Relaxed structures: IrRh2Al3

Films of IrRh2Al3 were cut with (110) or (101) faces. Each has the bulk's composition, and bare surfaces. Indices refer to the conventional cell of the ordered crystal (P4/mmm). On the cubic axes of the simpler crystal in which Rh and Ir aren't told apart, (110) is of the type {110} and (101) is of the type {310}. The in-plane lattice was held at the bulk's, and all atoms relaxed.

The (110) surface of IrRh2Al3 (P4/mmm), 8.4 Å film, relaxed in r2SCAN:
24
Lattice="8.9566 0 0 0 4.2162 0 0 0 19.3145" pbc="T T F"
Al 1.461 0 6.412
Al 7.496 0 6.412
Al 4.478 0 6.451
Ir 0 2.108 6.592
Rh 2.982 2.108 6.578
Rh 5.974 2.108 6.578
Rh 2.991 0 8.631
Rh 5.965 0 8.631
Al 1.507 2.108 8.585
Al 4.478 2.108 8.58
Al 7.45 2.108 8.585
Ir 0 0 8.651
Al 1.507 0 10.729
Al 4.478 0 10.734
Al 7.45 0 10.729
Ir 0 2.108 10.664
Rh 2.991 2.108 10.683
Rh 5.965 2.108 10.683
Ir 0 0 12.722
Rh 2.982 0 12.736
Rh 5.974 0 12.736
Al 1.461 2.108 12.903
Al 4.478 2.108 12.863
Al 7.496 2.108 12.903

The (110) surface of IrRh2Al3 (P4/mmm), 8.4 Å film, relaxed in PBEsol:
24
Lattice="8.9399 0 0 0 4.2097 0 0 0 19.3145" pbc="T T F"
Al 1.464 0 6.402
Al 4.47 0 6.439
Al 7.476 0 6.402
Ir 0 2.105 6.602
Rh 2.977 2.105 6.589
Rh 5.963 2.105 6.589
Ir 0 0 8.649
Rh 2.986 0 8.629
Rh 5.953 0 8.629
Al 1.507 2.105 8.594
Al 4.47 2.105 8.588
Al 7.433 2.105 8.594
Al 1.507 0 10.721
Al 4.47 0 10.726
Al 7.433 0 10.721
Ir 0 2.105 10.666
Rh 2.986 2.105 10.685
Rh 5.953 2.105 10.685
Ir 0 0 12.713
Rh 2.977 0 12.726
Rh 5.963 0 12.726
Al 1.464 2.105 12.913
Al 4.47 2.105 12.876
Al 7.476 2.105 12.913

The (101) surface of IrRh2Al3 (P4/mmm), 11.3 Å film, relaxed in r2SCAN:
24
Lattice="9.4397 0 0 0 2.9813 0 0 0 23.3601" pbc="T T F"
Al 0.82 1.491 6.621
Rh 5.692 0 6.654
Al 3.884 1.491 7.365
Ir 8.544 0 7.49
Rh 1.995 0 8.294
Al 6.641 1.491 8.346
Al 0.024 1.491 9.307
Rh 4.726 0 9.357
Al 2.848 1.491 10.242
Ir 7.557 0 10.286
Rh 0.971 0 11.19
Al 5.653 1.491 11.203
Rh 3.759 0 12.17
Al 8.516 1.491 12.157
Ir 6.612 0 13.074
Al 1.881 1.491 13.118
Rh 0.003 0 14.003
Al 4.705 1.491 14.054
Al 7.527 1.491 15.014
Rh 2.735 0 15.066
Ir 5.625 0 15.87
Al 0.845 1.491 15.995
Rh 8.477 0 16.706
Al 3.909 1.491 16.739

The (101) surface of IrRh2Al3 (P4/mmm), 11.3 Å film, relaxed in PBEsol:
24
Lattice="9.4225 0 0 0 2.9767 0 0 0 23.3601" pbc="T T F"
Al 0.825 1.488 6.617
Rh 5.704 0 6.664
Al 3.882 1.488 7.356
Ir 8.525 0 7.494
Rh 1.994 0 8.301
Al 6.629 1.488 8.359
Al 0.03 1.488 9.309
Rh 4.715 0 9.359
Al 2.843 1.488 10.243
Ir 7.546 0 10.291
Rh 0.97 0 11.191
Al 5.639 1.488 11.2
Rh 3.751 0 12.169
Al 8.504 1.488 12.16
Ir 6.597 0 13.069
Al 1.877 1.488 13.117
Rh 0.006 0 14.001
Al 4.69 1.488 14.052
Al 7.514 1.488 15.001
Rh 2.727 0 15.06
Ir 5.618 0 15.866
Al 0.838 1.488 16.004
Rh 8.439 0 16.696
Al 3.895 1.488 16.743
